Relaxed structures from a DFT study of interstitial Fe in BN (P63/mmc)

They can include metastable forms and reference structures, such as a clean host or a free molecule. Learned potentials proposed many of the starting structures, and made any amorphous part.

A periodic cell (B48FeN48, charge -1, net moment 1 μB), relaxed in DD-RSH-CAM:
97
Lattice="3.7508 -6.4965 6.5286 -7.5016 0 6.5286 -5.001 -8.662 0" pbc="T T T"
Fe -4.986 -8.654 0.064
B -3.735 -9.368 1.694
B -4.983 -7.211 1.723
N -5.001 -5.758 1.706
N -2.499 -5.77 1.71
B -3.755 -5.051 1.687
B -1.255 -5.049 1.66
N -3.757 -3.609 1.652
N -1.252 -3.605 1.658
B -2.51 -2.887 1.664
B 0 -2.886 1.678
N -2.52 -1.453 1.686
B -1.266 -0.731 1.716
N -6.254 -7.939 1.769
B -2.499 -7.216 1.794
N -0.001 -1.446 1.77
N -3.731 -7.927 1.946
B -3.758 -12.261 4.848
N -2.509 -11.539 4.849
N 1.232 -5.038 4.803
B -6.251 -3.618 4.835
N -5 -2.898 4.833
B -5.009 -1.451 4.786
N -5.008 -11.541 4.893
B -7.51 -10.098 4.893
B -5.004 -10.098 4.91
B -2.502 -10.101 4.893
N -8.757 -9.385 4.865
N -6.254 -9.381 4.917
N -3.751 -9.38 4.926
N -1.248 -9.379 4.903
B -8.759 -7.932 4.867
B -6.252 -7.938 4.914
B -3.75 -7.938 4.919
B -1.248 -7.937 4.912
N -7.498 -7.218 4.892
N -5 -7.219 4.933
N -2.497 -7.216 4.934
N 0.003 -7.213 4.889
B -7.5 -5.778 4.882
B -5 -5.778 4.907
B -2.5 -5.774 4.918
B -0.005 -5.766 4.866
N -6.248 -5.059 4.884
N -3.75 -5.055 4.908
N -1.255 -5.046 4.9
B -3.753 -3.612 4.882
B -1.256 -3.602 4.895
N -2.505 -2.884 4.894
N -6.25 -12.274 8.138
B -7.499 -11.551 8.144
B -4.999 -11.554 8.147
N -5.001 -10.109 8.137
N -2.505 -10.101 8.149
B -6.251 -9.386 8.145
B -3.753 -9.382 8.135
N -6.252 -7.942 8.142
N -3.754 -7.939 8.123
N -1.259 -7.941 8.143
B -5.003 -7.219 8.126
B -2.504 -7.215 8.141
N -5.002 -5.776 8.128
N -2.502 -5.773 8.126
B -6.252 -5.051 8.148
B -3.75 -5.051 8.14
N -3.747 -3.609 8.137
B -3.753 -13.715 8.204
N -3.749 -12.271 8.169
B -2.494 -11.546 8.182
N -9.984 -10.113 8.219
N -7.498 -10.107 8.159
B -8.749 -9.385 8.204
B -1.254 -9.383 8.157
N -8.747 -7.938 8.229
B -7.503 -7.219 8.172
B -0.008 -7.225 8.174
N -7.503 -5.773 8.166
N 0.001 -5.779 8.167
B -1.249 -5.057 8.151
N -6.251 -3.609 8.163
B -4.995 -2.882 8.172
N -8.773 -13.696 11.234
N -2.498 -7.243 11.216
B -8.76 -12.269 11.325
N -3.751 -9.403 11.315
B -3.735 -7.96 11.266
N -4.996 -7.214 11.309
B -5.011 -5.75 11.282
N -6.236 -13.706 11.388
B -6.248 -12.283 11.385
N -4.997 -11.552 11.392
N -7.503 -11.547 11.389
B -7.5 -10.109 11.412
B -4.998 -10.114 11.371
N -6.248 -9.381 11.396
B -6.249 -7.939 11.387
B -7.508 -14.442 11.543

A periodic cell (B48FeN48, charge -1, net moment 1 μB), relaxed in HSE06:
97
Lattice="3.7508 -6.4965 6.5286 -7.5016 0 6.5286 -5.001 -8.662 0" pbc="T T T"
B -1.243 -0.715 1.53
B -1.248 -5.048 1.641
N -3.755 -7.938 1.736
B -2.503 -7.216 1.667
N -5.003 -5.755 1.723
N -2.5 -5.773 1.655
B -3.752 -5.046 1.678
N -3.751 -3.608 1.66
N -1.245 -3.61 1.663
B -2.501 -2.878 1.663
B 0.01 -2.889 1.716
N -2.515 -1.453 1.659
B -3.741 -9.4 1.751
N -6.257 -7.913 1.819
B -5.016 -7.199 1.759
N 0.022 -1.457 1.804
N -0.008 -7.216 4.817
B -0.005 -5.768 4.847
N 1.229 -5.042 4.844
B -3.757 -12.274 4.885
N -2.499 -11.551 4.895
N -5.006 -11.545 4.913
B -7.499 -10.101 4.906
B -5.001 -10.104 4.911
B -2.499 -10.108 4.906
N -8.749 -9.38 4.891
N -6.249 -9.381 4.926
N -3.749 -9.382 4.921
N -1.252 -9.382 4.887
B -8.742 -7.934 4.887
B -6.248 -7.939 4.913
B -3.75 -7.939 4.921
B -1.249 -7.936 4.878
N -7.493 -7.214 4.916
N -4.998 -7.216 4.925
N -2.503 -7.215 4.91
B -7.499 -5.772 4.903
B -5.001 -5.773 4.917
B -2.504 -5.771 4.906
N -6.248 -5.053 4.906
N -3.753 -5.048 4.916
N -1.259 -5.048 4.889
B -6.257 -3.608 4.879
B -3.753 -3.603 4.908
B -1.253 -3.605 4.907
N -5.001 -2.883 4.891
N -2.502 -2.883 4.914
B -4.998 -1.439 4.855
N -5.003 -10.101 8.145
B -6.252 -9.381 8.134
N -6.256 -7.939 8.122
N -3.75 -7.938 8.129
B -7.504 -7.217 8.141
B -5.001 -7.22 8.143
B -2.499 -7.219 8.146
N -4.998 -5.778 8.132
N -2.497 -5.775 8.138
B -3.747 -5.058 8.145
N -6.252 -12.271 8.157
N -3.755 -12.258 8.214
B -7.499 -11.549 8.155
B -5.003 -11.544 8.168
B -2.504 -11.538 8.212
N -9.988 -10.115 8.24
N -7.501 -10.104 8.15
N -2.503 -10.097 8.169
B -8.751 -9.385 8.183
B -3.753 -9.379 8.15
B -1.249 -9.382 8.172
N -8.754 -7.94 8.163
N -1.253 -7.941 8.164
B 0.006 -7.225 8.183
N -7.499 -5.774 8.152
N 0.002 -5.774 8.186
B -6.245 -5.055 8.161
B -1.243 -5.056 8.159
N -6.242 -3.616 8.2
N -3.743 -3.615 8.159
B -4.992 -2.894 8.201
B -3.75 -13.704 8.255
N -5.026 -7.23 11.115
B -7.481 -14.425 11.339
N -8.743 -13.712 11.298
N -6.256 -9.387 11.343
B -6.254 -7.939 11.26
N -2.494 -7.213 11.296
N -6.228 -13.703 11.383
B -8.748 -12.271 11.385
B -6.243 -12.27 11.399
N -7.498 -11.549 11.405
N -4.996 -11.548 11.41
B -7.5 -10.105 11.396
B -5 -10.106 11.371
N -3.751 -9.402 11.366
B -3.766 -7.943 11.373
B -5.014 -5.783 11.382
Fe -3.86 -6.565 12.969

A periodic cell (B48FeN48, charge -2), relaxed in HSE06:
97
Lattice="3.7508 -6.4965 6.5286 -7.5016 0 6.5286 -5.001 -8.662 0" pbc="T T T"
B -3.766 -9.378 1.496
B -2.504 -7.212 1.682
N -4.997 -5.756 1.722
N -2.494 -5.764 1.674
B -3.748 -5.047 1.678
B -1.245 -5.043 1.659
N -3.755 -3.608 1.66
N -1.251 -3.608 1.691
B -2.507 -2.881 1.722
B 0 -2.871 1.691
B -1.282 -0.717 1.684
N -3.743 -7.913 1.76
B -4.997 -7.204 1.81
N -2.543 -1.461 1.81
N -0.003 -1.449 1.827
N -6.249 -7.908 1.948
B -5.004 -1.425 4.73
N -8.748 -9.373 4.832
B -8.75 -7.931 4.848
B -6.256 -3.614 4.812
N -5.002 -2.88 4.812
B -3.761 -12.271 4.911
N -5.011 -11.537 4.918
N -2.503 -11.543 4.895
B -7.506 -10.094 4.883
B -5.005 -10.096 4.91
B -2.501 -10.104 4.902
N -6.255 -9.377 4.929
N -3.752 -9.378 4.925
N -1.251 -9.375 4.897
B -6.252 -7.936 4.909
B -3.75 -7.937 4.918
B -1.244 -7.929 4.913
N -7.499 -7.214 4.913
N -4.999 -7.215 4.933
N -2.501 -7.211 4.922
N 0.001 -7.21 4.909
B -7.501 -5.774 4.89
B -5.002 -5.774 4.908
B -2.503 -5.767 4.916
B 0.004 -5.758 4.917
N -6.248 -5.06 4.88
N -3.754 -5.046 4.907
N -1.259 -5.042 4.914
N 1.231 -5.033 4.932
B -3.761 -3.598 4.878
B -1.258 -3.599 4.912
N -2.507 -2.877 4.901
Fe 3.441 -6.935 6.549
N -6.239 -12.269 8.15
B -7.49 -11.548 8.132
N -9.978 -10.109 8.097
N -7.486 -10.105 8.131
N -4.994 -10.103 8.139
B -8.749 -9.389 8.125
B -6.242 -9.379 8.135
B -3.745 -9.376 8.145
N -8.745 -7.937 8.146
N -6.245 -7.935 8.134
N -3.749 -7.936 8.12
B -7.5 -7.214 8.147
B -4.995 -7.211 8.141
B -2.499 -7.215 8.149
N -4.994 -5.77 8.129
N -2.492 -5.771 8.127
B -3.742 -5.048 8.138
N -6.244 -3.601 8.146
N -3.737 -3.607 8.127
B -4.989 -2.873 8.124
N -3.744 -12.262 8.228
B -4.989 -11.546 8.168
B -2.493 -11.541 8.209
N -2.5 -10.099 8.152
B -1.249 -9.381 8.163
N -1.257 -7.94 8.154
B -0.005 -7.225 8.245
N -7.492 -5.769 8.163
N 0.007 -5.772 8.232
B -1.236 -5.054 8.165
B -6.242 -5.039 8.151
B -3.735 -13.709 8.313
N -2.469 -7.2 11.094
B -7.489 -14.426 11.227
N -8.731 -13.694 11.273
N -6.237 -13.7 11.325
N -3.744 -9.421 11.284
N -5.005 -7.223 11.25
B -8.746 -12.272 11.357
B -6.248 -12.264 11.373
N -4.997 -11.551 11.397
N -7.497 -11.538 11.376
B -7.496 -10.097 11.402
B -4.991 -10.105 11.355
N -6.25 -9.384 11.382
B -3.722 -7.951 11.419
B -6.237 -7.932 11.381
B -4.99 -5.778 11.549

A periodic cell (B48FeN48, charge -1, net moment 1 μB), relaxed in DD-RSH-CAM:
97
Lattice="3.7508 -6.4965 6.5286 -7.5016 0 6.5286 -5.001 -8.662 0" pbc="T T T"
B -1.248 -0.719 1.577
N -3.754 -7.941 1.731
B -2.498 -7.214 1.671
N -5.001 -5.756 1.748
N -2.501 -5.773 1.665
B -3.751 -5.044 1.696
B -1.248 -5.047 1.653
N -3.755 -3.607 1.676
N -1.247 -3.608 1.683
B -2.504 -2.878 1.691
B 0.01 -2.889 1.734
N -2.521 -1.454 1.708
B -3.736 -9.406 1.8
N -6.252 -7.909 1.849
B -5.015 -7.195 1.807
N 0.028 -1.457 1.838
N -0.008 -7.215 4.801
B -0.007 -5.766 4.825
N 1.223 -5.035 4.805
B -4.999 -1.437 4.841
B -3.762 -12.272 4.863
N -2.501 -11.55 4.881
N -5.009 -11.541 4.904
B -7.502 -10.099 4.904
B -5.003 -10.101 4.911
B -2.497 -10.108 4.901
N -8.75 -9.377 4.885
N -6.251 -9.38 4.93
N -3.748 -9.382 4.921
N -1.249 -9.383 4.883
B -8.743 -7.932 4.875
B -6.246 -7.939 4.915
B -3.747 -7.939 4.922
B -1.246 -7.936 4.87
N -7.492 -7.217 4.915
N -4.995 -7.218 4.927
N -2.5 -7.216 4.906
B -7.496 -5.775 4.894
B -4.998 -5.774 4.914
B -2.503 -5.771 4.902
N -6.245 -5.058 4.895
N -3.752 -5.048 4.913
N -1.26 -5.046 4.879
B -6.258 -3.612 4.855
B -3.755 -3.602 4.903
B -1.256 -3.603 4.9
N -5.003 -2.882 4.877
N -2.505 -2.881 4.913
N -5.002 -10.104 8.142
B -6.249 -9.381 8.135
N -6.257 -7.941 8.122
N -3.754 -7.937 8.129
B -7.503 -7.217 8.145
B -5.003 -7.217 8.147
N -5 -5.774 8.131
N -2.497 -5.774 8.136
B -3.748 -5.058 8.145
N -6.249 -12.271 8.153
N -3.751 -12.261 8.22
B -7.498 -11.552 8.153
B -5 -11.546 8.168
B -2.502 -11.537 8.226
N -7.497 -10.108 8.152
N -2.504 -10.098 8.173
B -8.745 -9.388 8.194
B -3.753 -9.377 8.153
B -1.252 -9.379 8.183
N -8.754 -7.943 8.169
N -1.258 -7.939 8.175
B -2.504 -7.218 8.15
B 0.002 -7.225 8.207
N -7.501 -5.775 8.155
N 0.004 -5.773 8.199
B -6.247 -5.054 8.165
B -1.243 -5.056 8.161
N -6.243 -3.614 8.207
N -3.744 -3.614 8.159
B -4.993 -2.895 8.212
B -3.748 -13.705 8.268
N -9.984 -10.115 8.263
N -5.03 -7.232 11.085
B -6.252 -7.939 11.239
B -7.48 -14.423 11.29
N -8.74 -13.71 11.284
B -4.996 -10.11 11.345
N -6.253 -9.389 11.325
N -3.749 -9.41 11.326
N -2.492 -7.208 11.285
N -6.228 -13.702 11.359
B -8.747 -12.27 11.369
B -6.242 -12.269 11.381
N -4.994 -11.553 11.395
N -7.497 -11.549 11.391
B -7.495 -10.104 11.384
B -3.772 -7.949 11.367
B -5.022 -5.786 11.372
Fe -3.865 -6.562 12.978
